HfSn5N8 (F-43m)

HfSn5N8 was built from GeSi5N8 (F-43m; itself made from Si3N4 by substitution) by replacing Si by Sn, then replacing Ge by Hf.

Structure relaxed by PBEsol in the program VASP. Also run on that structure: the hybrid HSE06@PBE (GPAW) and r2SCAN (VASP). Relaxed separately: the machine-learned potential PET-OMAD-S.

Computing times, on virtual CPUs of a shared server
Method | k-points | One run
PBEsol (VASP) | 5×5×5 | not given
r2SCAN (VASP) | 5×5×5 | not given
HSE06@PBE (GPAW) | 3×3×3 | 3.8 min on 4 CPUs
PET-OMAD-S | n/a | under 1 s on 1 CPU
One run is the wall time to compute the 14-atom cell from scratch, at fixed geometry with those k-points, plus any analysis of its bands, orbitals and charges, which differs between methods.

The crystal is cubic (F-43m). Its primitive cell in POSCAR format:
HfSn5N8
1.0
0 4.5184 4.5184
4.5184 0 4.5184
4.5184 4.5184 0
N Sn Hf
8 5 1
Direct
0.132 0.6041 0.132
0.616 0.616 0.1519
0.616 0.616 0.616
0.1519 0.616 0.616
0.132 0.132 0.132
0.6041 0.132 0.132
0.616 0.1519 0.616
0.132 0.132 0.6041
0.3744 0.3744 0.3744
0.8769 0.3744 0.3744
0.3744 0.3744 0.8769
0.3744 0.8769 0.3744
0.75 0.75 0.75
0 0 0

Hf has 4 N at 2.07 Å.

Property | Method and value
Band gap (eV) | PBEsol gives 0.79, HSE06@PBE gives 1.88, r2SCAN gives 1.28
Formation energy (eV/atom) | PBEsol gives −0.230, PET-OMAD-S gives −0.221
Volume per atom (Å³) | PBEsol gives 13.18, PET-OMAD-S gives 13.18
Bulk modulus (GPa) | PET-OMAD-S gives 184
Harmonic-mean electron mass (m_e) | PBEsol gives 0.132

In PBEsol the gap is direct; the valence edge is mainly N p; the conduction edge is mainly Sn s and N s.

At 0 K, PET-OMAD-S finds no imaginary vibration at the zone centre.